Crystal record: Zr2Nb2CN3 (P4mm)

Zr2Nb2CN3 was modelled from Ti2Nb2CN3 (P4mm; itself made from TiN by substitution) by replacing Ti by Zr.

How was it computed?
r2SCAN: meta-GGA DFT (our DFT code), gave the structure
PBEsol: plane-wave DFT (our DFT code), relaxed for itself
PET-OMAD-S: machine-learned potential, relaxed for itself

Computing times, on virtual CPUs of a shared Intel Xeon server
Method | k-points | One run
r2SCAN (our DFT code) | 12×12×4 | 1.8 min on 1 CPU
r2SCAN (VASP) | 12×12×4 | not given
PBEsol (our DFT code) | 12×12×4 | 73 s on 1 CPU
OFR2 (VASP) | 12×12×4 | not given
r2SCAN+rVV10 (our DFT code) | 12×12×4 | 77 s on 1 CPU
HSE06 (our DFT code) | 10×10×3 | 75 s on 4 CPUs
HSEsol (our DFT code) | 10×10×3 | 2.7 min on 2 CPUs
PET-OMAD-S | n/a | under 1 s on 1 CPU
One run is the wall time to compute the 8-atom cell from scratch, at fixed geometry with those k-points, plus any analysis of its bands, orbitals and charges, which differs between methods.

The formation energy's elemental references include diamond-cubic C. The density of states is a broadened average over interpolated bands, and can be 20% or more from the value at the Fermi level itself.

Where are the atoms?
The crystal is tetragonal, P4mm (No. 99), with a = 3.191 Å, c = 9.089 Å. Its sites are C 1a (0, 0, 0.753); N 1a (0, 0, 0.249), 1b (1/2, 1/2, 0.501), 1b (1/2, 1/2, 0.998); Zr 1b (1/2, 1/2, 0.244), 1a (0, 0, 0.507); Nb 1a (0, 0, 0.991), 1b (1/2, 1/2, 0.758).

What does the calculation predict?
Property | r2SCAN | PBEsol | PET-OMAD-S
Formation energy (eV/atom) | −1.416 | −1.403 | −1.433
Volume per atom (Å³) | 11.57 | 11.30 | 11.33
Bulk modulus (GPa) | n/a | n/a | 245
Density of states at E_F (states/eV per atom) | 0.34 | 0.34 | n/a
Highest phonon at Γ (cm⁻¹) | n/a | 652 | 650

It has no band gap in r2SCAN, and the states at the Fermi level are mainly Nb d and Zr d. It has none in HSE06 or HSEsol either.

What is known of its stability?
At 0 K, PBEsol finds no imaginary vibration at the zone centre, though PET-OMAD-S finds it unstable, with imaginary vibration in a supercell of 32 atoms (down to 168i cm⁻¹).